Y4BiP2Se (P2/m)

Y4BiP2Se was built from Y4AsP2Se (P2/m) by replacing As by Bi.

How was it computed?
r2SCAN: meta-GGA DFT (our DFT code), gave the structure
PBEsol: plane-wave DFT (our DFT code), relaxed for itself
MACE-MPA-0: machine-learned potential, relaxed for itself
BEEF-vdW: plane-wave DFT (VASP), relaxed for itself

Computing times, on virtual CPUs of a shared AMD EPYC server
Method | k-points | One run
r2SCAN (our DFT code) | 6×10×6 | 1.8 min on 1 CPU
PBEsol (our DFT code) | 6×10×6 | 72 s on 1 CPU
BEEF-vdW (VASP) | 6×10×6 | not given
r2SCAN+D3(BJ) (our DFT code) | 6×10×6 | 2.1 min on 2 CPUs
HSE06 (our DFT code) | 5×8×5 | 55 s on 6 CPUs
MACE-MPA-0 | n/a | under 1 s on 1 CPU
One run is the wall time to compute the 8-atom cell from scratch, at fixed geometry with those k-points, plus any analysis of its bands, orbitals and charges, which differs between methods.

The formation energy's elemental references include orthorhombic P. BEEF-vdW is a GGA with nonlocal correlation for dispersion forces, fitted with surface chemistry in mind. The density of states is a broadened average over interpolated bands, and can be 20% or more from the value at the Fermi level itself.

What does the calculation predict?
Property | r2SCAN | PBEsol | MACE-MPA-0 | BEEF-vdW
Formation energy (eV/atom) | −1.761 | −1.568 | −1.510 | −1.493
Volume per atom (Å³) | 25.22 | 24.26 | 25.24 | 25.37
Bulk modulus (GPa) | n/a | 81 | 75 | n/a
Density of states at E_F (states/eV per atom) | 0.26 | 0.28 | n/a | 0.30
Shear modulus (GPa) | n/a | 50 | 48 | n/a
Debye temperature from elasticity (K) | n/a | 330 | 324 | n/a
Highest phonon at Γ (cm⁻¹) | 295 | 298 | 276 | n/a

It has no band gap in r2SCAN, and the states at the Fermi level are mainly Y d. It has none in HSE06 either.

What is known of its stability?
At 0 K, r2SCAN finds no imaginary vibration at the zone centre.

Where are the atoms?
The crystal is monoclinic (P2/m). Its primitive cell in extended XYZ format, in Å:
8
Lattice="7.1418 0 -0.0041 0 4.1223 0 -2.3734 0 6.854" pbc="T T T"
P -1.187 2.061 3.427
P 2.384 0 3.425
Bi 0 0 0
Se 3.571 2.061 -0.002
Y 0.034 0 4.981
Y 4.734 0 1.869
Y 1.225 2.061 1.889
Y 3.543 2.061 4.961